Orthorhombic In4PSb3 from first principles

In4PSb3 was derived from In4AsSb3 (I222; itself made from InSb by substitution) by replacing As by P.

How was it computed?
We optimised the atoms and lattice with plane-wave PBEsol in VASP, keeping the symmetry. For comparison we relaxed it with the machine-learned potential PET-OMat-S.

Computing times, on virtual CPUs of a shared AMD EPYC server
Method | k-points | One run
PBEsol (VASP) | 12×12×12 | 3 min on 16 CPUs
r2SCAN (VASP) | 12×12×12 | 7.3 min on 12 CPUs
MS-B86bl (VASP) | 12×12×12 | 5.8 min on 12 CPUs
PET-OMat-S | n/a | under 1 s on 1 CPU
One run is the wall time to compute the 8-atom cell from scratch, at fixed geometry with those k-points, plus any analysis of its bands, orbitals and charges, which differs between methods.

A machine-learned potential finds that this structure, once disturbed, distorts and gains at least 42 meV per atom. The formation energy's elemental references include orthorhombic P. The density of states is a broadened average over interpolated bands, and can be 20% or more from the value at the Fermi level itself.

Where are the atoms?
The crystal is orthorhombic, I222 (No. 23), with a = 3.169 Å, b = 7.995 Å, c = 15.849 Å. Its sites are P 2b (1/2, 0, 0); In 8k (0.256, 0.226, 0.1179); Sb 4i (0, 0, 0.2567), 2d (0, 1/2, 0).

What does the calculation predict?
Property | PBEsol | PET-OMat-S
Formation energy (eV/atom) | 0.033 | 0.048
Volume per atom (Å³) | 25.10 | 26.53
Bulk modulus (GPa) | n/a | 51
Density of states at E_F (states/eV per atom) | 0.40 | n/a

It has no band gap in PBEsol.

What is known of its stability?
At 0 K, PET-OMat-S finds it unstable, with imaginary vibration in a supercell of 64 atoms (down to 172i cm⁻¹). In PBEsol it is unstable against its elements.